Relaxed structures: PtSn2

In PtSn2, one Sn atom in 16 was replaced by Ga or Bi. All runs used one cell of 24 atoms, in which the atoms and the lattice relaxed.

Ga substituting for Sn in PtSn2 (Fm-3m), 1 in 16, relaxed in PBEsol (Quantum ESPRESSO):
{"group": "F-43m", "cell": {"a": 12.85}, "sites": [["Ga", "4d", 0.25, 0.25, 0.75], ["Pt", "16e", 0.1253, 0.1253, 0.1253], ["Pt", "16e", 0.1271, 0.1271, 0.6271], ["Sn", "4a", 0, 0, 0], ["Sn", "4b", 0, 0, 0.5], ["Sn", "4c", 0.25, 0.25, 0.25], ["Sn", "24f", 0, 0, 0.2503], ["Sn", "24g", 0.0037, 0.25, 0.75]]}

Bi substituting for Sn in PtSn2 (Fm-3m), 1 in 16, relaxed in PBEsol (Quantum ESPRESSO):
{"group": "F-43m", "cell": {"a": 12.964}, "sites": [["Bi", "4d", 0.25, 0.25, 0.75], ["Pt", "16e", 0.1214, 0.1214, 0.6214], ["Pt", "16e", 0.1259, 0.1259, 0.1259], ["Sn", "4a", 0, 0, 0], ["Sn", "4b", 0, 0, 0.5], ["Sn", "4c", 0.25, 0.25, 0.25], ["Sn", "24f", 0, 0, 0.2496], ["Sn", "24g", 0.0014, 0.25, 0.25]]}
